Relaxed structures: ZrTiSi4

Films of ZrTiSi4 with (110) faces were cut to different thicknesses. Each has the bulk's composition, and bare surfaces. Indices refer to the conventional cell of the ordered crystal (F222). The in-plane lattice was held at the bulk's, and all atoms relaxed.

The (110) surface of ZrTiSi4 (F222), 4.3 Å film, relaxed in PBEsol:
12
Lattice="4.8775 0 0 0 8.7287 0 0 0 16.4927" pbc="T T F"
Si 4.848 2.833 6.75
Si 2.395 3.77 6.837
Zr 3.674 0.39 6.97
Ti 1.319 6.146 7.219
Si 1.216 0.019 7.93
Si 3.727 6.482 7.89
Si 2.3 2.117 8.603
Si 4.811 4.383 8.562
Ti 4.708 1.782 9.274
Zr 2.353 4.755 9.523
Si 1.179 7.197 9.743
Si 3.632 8.134 9.655
